Relaxed structures: Tl4PbTe3

In Tl4PbTe3, one Te atom in 12 (8-fold site) was replaced by Cl, Br or Sb. All runs used one cell of 32 atoms, in which the atoms and the lattice relaxed.

Tl4PbTe3 (I4/mcm), relaxed in r2SCAN (our DFT code):
{"group": "I4/mcm", "cell": {"a": 8.951, "c": 13.335}, "sites": [["Pb", "4c", 0, 0, 0], ["Te", "4a", 0, 0, 0.25], ["Te", "8h", 0.165, 0.335, 0], ["Tl", "16l", 0.1458, 0.3542, 0.3416]]}

Tl4PbTe3 (I4/mcm), relaxed in PBEsol (our DFT code):
{"group": "I4/mcm", "cell": {"a": 8.727, "c": 13.103}, "sites": [["Pb", "4c", 0, 0, 0], ["Te", "4a", 0, 0, 0.25], ["Te", "8h", 0.1609, 0.3391, 0], ["Tl", "16l", 0.1462, 0.3538, 0.3411]]}

Tl4PbTe3 (I4/mcm), relaxed in rMS-RPBEl (VASP):
{"group": "I4/mcm", "cell": {"a": 8.934, "c": 13.393}, "sites": [["Pb", "4c", 0, 0, 0], ["Te", "4a", 0, 0, 0.25], ["Te", "8h", 0.1639, 0.3361, 0], ["Tl", "16l", 0.1458, 0.3542, 0.3433]]}

Tl4PbTe3 (I4/mcm), relaxed in WC (SIESTA):
{"group": "I4/mcm", "cell": {"a": 8.772, "c": 13.153}, "sites": [["Pb", "4c", 0, 0, 0], ["Te", "4a", 0, 0, 0.25], ["Te", "8h", 0.1601, 0.3399, 0], ["Tl", "16l", 0.1463, 0.3537, 0.34]]}

Cl substituting for Te (8-fold site) in Tl4PbTe3 (I4/mcm), 1 in 12, relaxed in r2SCAN (our DFT code):
{"group": "Amm2", "cell": {"a": 13.476, "b": 12.603, "c": 12.522}, "sites": [["Cl", "2b", 0.5, 0, 0.6679], ["Pb", "4d", 0, 0.2482, 0.2489], ["Pb", "4e", 0.5, 0.2418, 0.2555], ["Te", "2a", 0, 0, 0.1664], ["Te", "2a", 0, 0, 0.8356], ["Te", "2b", 0.5, 0, 0.334], ["Te", "4d", 0, 0.1655, 0.5023], ["Te", "4e", 0.5, 0.1643, 0.9946], ["Te", "8f", 0.251, 0.2465, 0.2509], ["Tl", "4c", 0.1574, 0, 0.6466], ["Tl", "4c", 0.1587, 0, 0.3552], ["Tl", "4c", 0.3366, 0, 0.1463], ["Tl", "4c", 0.3453, 0, 0.8494], ["Tl", "8f", 0.1571, 0.1455, 0.9967], ["Tl", "8f", 0.3407, 0.1484, 0.502]]}

Cl substituting for Te (8-fold site) in Tl4PbTe3 (I4/mcm), 1 in 12, relaxed in PBEsol (our DFT code):
{"group": "Amm2", "cell": {"a": 13.166, "b": 12.279, "c": 12.293}, "sites": [["Cl", "2b", 0.5, 0, 0.6695], ["Pb", "4d", 0, 0.2498, 0.2508], ["Pb", "4e", 0.5, 0.244, 0.251], ["Te", "2a", 0, 0, 0.16], ["Te", "2a", 0, 0, 0.8403], ["Te", "2b", 0.5, 0, 0.341], ["Te", "4d", 0, 0.1617, 0.4992], ["Te", "4e", 0.5, 0.1619, 0.9983], ["Te", "8f", 0.251, 0.2485, 0.2503], ["Tl", "4c", 0.1587, 0, 0.3533], ["Tl", "4c", 0.1592, 0, 0.6462], ["Tl", "4c", 0.3374, 0, 0.1466], ["Tl", "4c", 0.3415, 0, 0.852], ["Tl", "8f", 0.1589, 0.1453, 0.0002], ["Tl", "8f", 0.3369, 0.148, 0.4981]]}

Cl substituting for Te (8-fold site) in Tl4PbTe3 (I4/mcm), 1 in 12, relaxed in rMS-RPBEl (VASP):
{"group": "Amm2", "cell": {"a": 13.539, "b": 12.583, "c": 12.522}, "sites": [["Cl", "2b", 0.5, 0, 0.672], ["Pb", "4d", 0, 0.2489, 0.2507], ["Pb", "4e", 0.5, 0.241, 0.2539], ["Te", "2a", 0, 0, 0.1646], ["Te", "2a", 0, 0, 0.8363], ["Te", "2b", 0.5, 0, 0.3361], ["Te", "4d", 0, 0.164, 0.5016], ["Te", "4e", 0.5, 0.1636, 0.9958], ["Te", "8f", 0.2507, 0.2468, 0.2508], ["Tl", "4c", 0.1556, 0, 0.3547], ["Tl", "4c", 0.1566, 0, 0.6463], ["Tl", "4c", 0.3377, 0, 0.1478], ["Tl", "4c", 0.3448, 0, 0.8522], ["Tl", "8f", 0.154, 0.145, 0.9989], ["Tl", "8f", 0.3387, 0.1511, 0.4966]]}

Cl substituting for Te (8-fold site) in Tl4PbTe3 (I4/mcm), 1 in 12, relaxed in WC (SIESTA):
{"group": "Amm2", "cell": {"a": 13.212, "b": 12.337, "c": 12.352}, "sites": [["Cl", "2b", 0.5, 0, 0.6676], ["Pb", "4d", 0, 0.2495, 0.2501], ["Pb", "4e", 0.5, 0.2455, 0.2505], ["Te", "2a", 0, 0, 0.1596], ["Te", "2a", 0, 0, 0.8412], ["Te", "2b", 0.5, 0, 0.341], ["Te", "4d", 0, 0.161, 0.4999], ["Te", "4e", 0.5, 0.1606, 0.9981], ["Te", "8f", 0.2512, 0.2486, 0.2506], ["Tl", "4c", 0.1596, 0, 0.6465], ["Tl", "4c", 0.1601, 0, 0.3534], ["Tl", "4c", 0.3364, 0, 0.1466], ["Tl", "4c", 0.3411, 0, 0.8505], ["Tl", "8f", 0.1607, 0.1458, 0.9996], ["Tl", "8f", 0.3375, 0.147, 0.4997]]}

Br substituting for Te (8-fold site) in Tl4PbTe3 (I4/mcm), 1 in 12, relaxed in r2SCAN (our DFT code):
{"group": "Amm2", "cell": {"a": 13.45, "b": 12.589, "c": 12.574}, "sites": [["Br", "2b", 0.5, 0, 0.6664], ["Pb", "4d", 0, 0.25, 0.251], ["Pb", "4e", 0.5, 0.2386, 0.2499], ["Te", "2a", 0, 0, 0.1643], ["Te", "2a", 0, 0, 0.8355], ["Te", "2b", 0.5, 0, 0.3365], ["Te", "4d", 0, 0.165, 0.4996], ["Te", "4e", 0.5, 0.1655, 0.9991], ["Te", "8f", 0.2514, 0.2492, 0.2502], ["Tl", "4c", 0.1582, 0, 0.354], ["Tl", "4c", 0.1599, 0, 0.6463], ["Tl", "4c", 0.3362, 0, 0.1469], ["Tl", "4c", 0.3407, 0, 0.8564], ["Tl", "8f", 0.1564, 0.145, 0.0005], ["Tl", "8f", 0.336, 0.1504, 0.497]]}

Br substituting for Te (8-fold site) in Tl4PbTe3 (I4/mcm), 1 in 12, relaxed in PBEsol (our DFT code):
{"group": "Amm2", "cell": {"a": 13.165, "b": 12.307, "c": 12.314}, "sites": [["Br", "2b", 0.5, 0, 0.6645], ["Pb", "4d", 0, 0.2496, 0.7507], ["Pb", "4e", 0.5, 0.2425, 0.2511], ["Te", "2a", 0, 0, 0.1603], ["Te", "2a", 0, 0, 0.8396], ["Te", "2b", 0.5, 0, 0.3409], ["Te", "4d", 0, 0.1612, 0.4996], ["Te", "4e", 0.5, 0.1619, 0.9981], ["Te", "8f", 0.2509, 0.2491, 0.2498], ["Tl", "4c", 0.1586, 0, 0.3533], ["Tl", "4c", 0.1602, 0, 0.6463], ["Tl", "4c", 0.3372, 0, 0.1472], ["Tl", "4c", 0.3387, 0, 0.8563], ["Tl", "8f", 0.1578, 0.1454, 0.0009], ["Tl", "8f", 0.3356, 0.1494, 0.4966]]}

Br substituting for Te (8-fold site) in Tl4PbTe3 (I4/mcm), 1 in 12, relaxed in rMS-RPBEl (VASP):
{"group": "Amm2", "cell": {"a": 13.516, "b": 12.57, "c": 12.565}, "sites": [["Br", "2b", 0.5, 0, 0.6677], ["Pb", "4d", 0, 0.2497, 0.7523], ["Pb", "4e", 0.5, 0.2383, 0.2504], ["Te", "2a", 0, 0, 0.163], ["Te", "2a", 0, 0, 0.837], ["Te", "2b", 0.5, 0, 0.3375], ["Te", "4d", 0, 0.1636, 0.4997], ["Te", "4e", 0.5, 0.1646, 0.9978], ["Te", "8f", 0.2509, 0.2486, 0.2497], ["Tl", "4c", 0.156, 0, 0.3537], ["Tl", "4c", 0.1581, 0, 0.6463], ["Tl", "4c", 0.338, 0, 0.1474], ["Tl", "4c", 0.3407, 0, 0.8578], ["Tl", "8f", 0.154, 0.1447, 0.0019], ["Tl", "8f", 0.3356, 0.152, 0.4945]]}

Br substituting for Te (8-fold site) in Tl4PbTe3 (I4/mcm), 1 in 12, relaxed in WC (SIESTA):
{"group": "Amm2", "cell": {"a": 13.212, "b": 12.362, "c": 12.368}, "sites": [["Br", "2b", 0.5, 0, 0.6625], ["Pb", "4d", 0, 0.2497, 0.7504], ["Pb", "4e", 0.5, 0.2437, 0.2507], ["Te", "2a", 0, 0, 0.1596], ["Te", "2a", 0, 0, 0.8406], ["Te", "2b", 0.5, 0, 0.3416], ["Te", "4d", 0, 0.1604, 0.4996], ["Te", "4e", 0.5, 0.1608, 0.998], ["Te", "8f", 0.251, 0.2494, 0.2499], ["Tl", "4c", 0.1598, 0, 0.3532], ["Tl", "4c", 0.1605, 0, 0.6465], ["Tl", "4c", 0.3363, 0, 0.1474], ["Tl", "4c", 0.3385, 0, 0.8546], ["Tl", "8f", 0.1595, 0.1458, 0.0007], ["Tl", "8f", 0.3357, 0.1486, 0.4981]]}

Sb substituting for Te (8-fold site) in Tl4PbTe3 (I4/mcm), 1 in 12, relaxed in r2SCAN (our DFT code):
{"group": "Amm2", "cell": {"a": 13.179, "b": 12.648, "c": 12.669}, "sites": [["Pb", "4d", 0, 0.2488, 0.2474], ["Pb", "4e", 0.5, 0.2427, 0.75], ["Sb", "2b", 0.5, 0, 0.6605], ["Te", "2a", 0, 0, 0.1649], ["Te", "2a", 0, 0, 0.8362], ["Te", "2b", 0.5, 0, 0.3395], ["Te", "4d", 0, 0.1652, 0.5021], ["Te", "4e", 0.5, 0.1623, 0.9974], ["Te", "8f", 0.25, 0.2474, 0.2503], ["Tl", "4c", 0.1596, 0, 0.3556], ["Tl", "4c", 0.1598, 0, 0.6466], ["Tl", "4c", 0.3426, 0, 0.1493], ["Tl", "4c", 0.3454, 0, 0.8495], ["Tl", "8f", 0.1631, 0.1467, 0.9969], ["Tl", "8f", 0.3455, 0.1442, 0.5036]]}

Sb substituting for Te (8-fold site) in Tl4PbTe3 (I4/mcm), 1 in 12, relaxed in PBEsol (our DFT code):
{"group": "Amm2", "cell": {"a": 12.901, "b": 12.357, "c": 12.383}, "sites": [["Pb", "4d", 0, 0.2487, 0.2483], ["Pb", "4e", 0.5, 0.2445, 0.7492], ["Sb", "2b", 0.5, 0, 0.6567], ["Te", "2a", 0, 0, 0.1599], ["Te", "2a", 0, 0, 0.8402], ["Te", "2b", 0.5, 0, 0.3429], ["Te", "4d", 0, 0.1609, 0.5003], ["Te", "4e", 0.5, 0.1597, 0.0001], ["Te", "8f", 0.2495, 0.2488, 0.2501], ["Tl", "4c", 0.1596, 0, 0.6461], ["Tl", "4c", 0.1618, 0, 0.3545], ["Tl", "4c", 0.342, 0, 0.1479], ["Tl", "4c", 0.3437, 0, 0.8488], ["Tl", "8f", 0.164, 0.1467, 0.9972], ["Tl", "8f", 0.3428, 0.1442, 0.5053]]}

Sb substituting for Te (8-fold site) in Tl4PbTe3 (I4/mcm), 1 in 12, relaxed in rMS-RPBEl (VASP):
{"group": "Amm2", "cell": {"a": 13.212, "b": 12.613, "c": 12.628}, "sites": [["Pb", "4d", 0, 0.2487, 0.247], ["Pb", "4e", 0.5, 0.2437, 0.7498], ["Sb", "2b", 0.5, 0, 0.6582], ["Te", "2a", 0, 0, 0.163], ["Te", "2a", 0, 0, 0.8374], ["Te", "2b", 0.5, 0, 0.3416], ["Te", "4d", 0, 0.1638, 0.5023], ["Te", "4e", 0.5, 0.1612, 0.9978], ["Te", "8f", 0.2501, 0.2473, 0.2501], ["Tl", "4c", 0.158, 0, 0.6466], ["Tl", "4c", 0.1581, 0, 0.3554], ["Tl", "4c", 0.3446, 0, 0.1491], ["Tl", "4c", 0.3476, 0, 0.8489], ["Tl", "8f", 0.162, 0.147, 0.9965], ["Tl", "8f", 0.347, 0.144, 0.5049]]}

Sb substituting for Te (8-fold site) in Tl4PbTe3 (I4/mcm), 1 in 12, relaxed in WC (SIESTA):
{"group": "Amm2", "cell": {"a": 12.963, "b": 12.422, "c": 12.443}, "sites": [["Pb", "4d", 0, 0.2489, 0.2488], ["Pb", "4e", 0.5, 0.2445, 0.7488], ["Sb", "2b", 0.5, 0, 0.6563], ["Te", "2a", 0, 0, 0.1593], ["Te", "2a", 0, 0, 0.8411], ["Te", "2b", 0.5, 0, 0.3431], ["Te", "4d", 0, 0.1602, 0.5005], ["Te", "4e", 0.5, 0.1589, 0.0002], ["Te", "8f", 0.2495, 0.2487, 0.2501], ["Tl", "4c", 0.161, 0, 0.6466], ["Tl", "4c", 0.1624, 0, 0.3545], ["Tl", "4c", 0.3407, 0, 0.1481], ["Tl", "4c", 0.3426, 0, 0.8489], ["Tl", "8f", 0.1648, 0.1469, 0.9978], ["Tl", "8f", 0.3416, 0.1447, 0.504]]}
